Relaxed structures: WMo8Pt3

One point defect at a time was put into WMo8Pt3: Pt-on-Mo antisite (site 4 of 5); Pt vacancy (next to 12 Mo). The perfect cell has 24 atoms. Its lattice was held, and the atoms relaxed.

A neutral Pt-on-Mo antisite (site 4 of 5) in WMo8Pt3 (P2/m), 24-atom cell, relaxed in r2SCAN:
24
Lattice="-5.5919 -3.9376 0.0073 -5.5919 3.9376 0.0073 2.807 0 -8.3946" pbc="T T T"
Pt -5.584 0 -8.365
Pt 0.01 0 -8.349
Mo -4.159 -1.973 -7.008
Mo -1.392 -1.97 -7.002
Mo -4.159 1.973 -7.008
Mo -1.392 1.97 -7.002
Pt -8.385 0 -5.582
Mo -5.564 0 -5.593
Pt -2.76 0 -5.581
Pt 0.015 0 -5.592
Mo -4.173 -1.969 -4.183
W -1.403 -1.962 -4.182
Mo -4.173 1.969 -4.183
W -1.403 1.962 -4.182
Mo -8.398 0 -2.761
Pt -5.6 0 -2.815
Pt -0.01 0 -2.839
Mo -2.815 0 -2.726
Mo -6.995 -1.96 -1.388
Mo -4.202 -1.967 -1.386
Mo -6.995 1.96 -1.388
Mo -4.202 1.967 -1.386
Mo 0.001 0 -0.06
Mo -5.597 0 -0.012

A neutral Pt-on-Mo antisite (site 4 of 5) in WMo8Pt3 (P2/m), 24-atom cell, relaxed in PBEsol:
24
Lattice="-5.5592 -3.917 0.0049 -5.5592 3.917 0.0049 2.7869 0 -8.3423" pbc="T T T"
Pt -5.554 0 -8.32
Pt 0.007 0 -8.305
Mo -4.14 -1.959 -6.966
Mo -1.387 -1.961 -6.961
Mo -4.14 1.959 -6.966
Mo -1.387 1.961 -6.961
Pt -8.338 0 -5.554
Mo -5.536 0 -5.562
Pt -2.753 0 -5.552
Pt 0.012 0 -5.559
Mo -4.151 -1.957 -4.159
W -1.396 -1.955 -4.158
Mo -4.151 1.957 -4.159
W -1.396 1.955 -4.158
Pt -5.565 0 -2.795
Pt -0.008 0 -2.813
Mo -8.351 0 -2.749
Mo -2.797 0 -2.72
Mo -4.177 -1.957 -1.379
Mo -6.955 -1.949 -1.382
Mo -6.955 1.949 -1.382
Mo -4.177 1.957 -1.379
Mo 0 0 -0.051
Mo -5.563 0 -0.012

A neutral Pt vacancy (next to 12 Mo) in WMo8Pt3 (P2/m), 24-atom cell, relaxed in r2SCAN:
{"group": "C2/m", "cell": {"a": 11.184, "b": 7.875, "c": 8.851, "beta": 108.56}, "sites": [["Mo", "4f", 0.25, 0.25, 0.5], ["Mo", "4i", 0.0863, 0.5, 0.3314], ["Mo", "4i", 0.0871, 0, 0.3283], ["Mo", "4i", 0.2492, 0.5, 0.999], ["Mo", "8j", 0.0771, 0.2412, 0.8365], ["Mo", "8j", 0.1684, 0.2448, 0.1625], ["Pt", "2b", 0, 0.5, 0], ["Pt", "4i", 0.1593, 0.5, 0.6652], ["Pt", "4i", 0.1657, 0, 0.6663], ["W", "4h", 0, 0.2465, 0.5]]}

A neutral Pt vacancy (next to 12 Mo) in WMo8Pt3 (P2/m), 24-atom cell, relaxed in PBEsol:
{"group": "C2/m", "cell": {"a": 11.118, "b": 7.834, "c": 8.795, "beta": 108.52}, "sites": [["Mo", "4f", 0.25, 0.25, 0.5], ["Mo", "4i", 0.0857, 0.5, 0.3315], ["Mo", "4i", 0.0864, 0, 0.3283], ["Mo", "4i", 0.2494, 0.5, 0.9992], ["Mo", "8j", 0.078, 0.2418, 0.8366], ["Mo", "8j", 0.1678, 0.2451, 0.1629], ["Pt", "2b", 0, 0.5, 0], ["Pt", "4i", 0.1606, 0.5, 0.6657], ["Pt", "4i", 0.1662, 0, 0.6666], ["W", "4h", 0, 0.2468, 0.5]]}
